Relaxed structures: Cs2TaCl6

Films of Cs2TaCl6 with (111) faces were cut to different thicknesses. Each has the bulk's composition, and bare surfaces. The in-plane lattice was held at the bulk's, and all atoms relaxed.

Cs2TaCl6 (Fm-3m), relaxed in PBE (VASP):
{"group": "Fm-3m", "cell": {"a": 10.619}, "sites": [["Cl", "24e", 0, 0, 0.2283], ["Cs", "8c", 0.25, 0.25, 0.25], ["Ta", "4a", 0, 0, 0]]}

The (111) surface of Cs2TaCl6 (Fm-3m), 6.1 Å film, relaxed in PBE (VASP):
9
Lattice="7.5096 0 0 -3.7548 6.5035 0 0 0 16.0661" pbc="T T F"
Cl -1.719 3.343 6.636
Cl 1.719 3.343 6.636
Cl 0 6.321 6.636
Cs 0 0 6.672
Ta 0 4.336 8.033
Cs 3.755 2.168 9.394
Cl 0 2.35 9.43
Cl -1.719 5.328 9.43
Cl 1.719 5.328 9.43

The (111) surface of Cs2TaCl6 (Fm-3m), 12.3 Å film, relaxed in PBE (VASP):
18
Lattice="7.5096 0 0 -3.7548 6.5035 0 0 0 22.1982" pbc="T T F"
Cl -1.726 3.339 6.617
Cl 1.726 3.339 6.617
Cl 0 6.328 6.617
Cs 0 0 6.671
Ta 0 4.336 7.983
Cl 0 2.363 9.413
Cl -1.708 5.322 9.413
Cl 1.708 5.322 9.413
Cs 3.755 2.168 9.573
Cs 0 4.336 12.625
Cl 2.047 1.182 12.785
Cl 5.463 1.182 12.785
Cl 3.755 4.14 12.785
Ta 3.755 2.168 14.215
Cs 0 0 15.528
Cl 3.755 0.175 15.582
Cl 2.029 3.164 15.582
Cl 5.48 3.164 15.582

The (111) surface of Cs2TaCl6 (Fm-3m), 18.4 Å film, relaxed in PBE (VASP):
27
Lattice="7.5096 0 0 -3.7548 6.5035 0 0 0 28.3303" pbc="T T F"
Cl -1.725 3.34 6.608
Cl 1.725 3.34 6.608
Cl 0 6.327 6.608
Cs 0 0 6.662
Ta 0 4.336 7.976
Cl 0 2.364 9.404
Cl -1.708 5.322 9.404
Cl 1.708 5.322 9.404
Cs 3.755 2.168 9.563
Cs 0 4.336 12.624
Cl 2.04 1.178 12.765
Cl 5.469 1.178 12.765
Cl 3.755 4.148 12.765
Ta 3.755 2.168 14.165
Cl 3.755 0.188 15.565
Cl 2.04 3.158 15.565
Cl 5.469 3.158 15.565
Cs 0 0 15.706
Cs 3.755 2.168 18.767
Cl 0 1.972 18.926
Cl -2.047 5.517 18.926
Cl 2.047 5.517 18.926
Ta 0 0 20.355
Cl 1.725 0.996 21.723
Cl 5.785 0.996 21.723
Cs 0 4.336 21.668
Cl 3.755 4.512 21.723
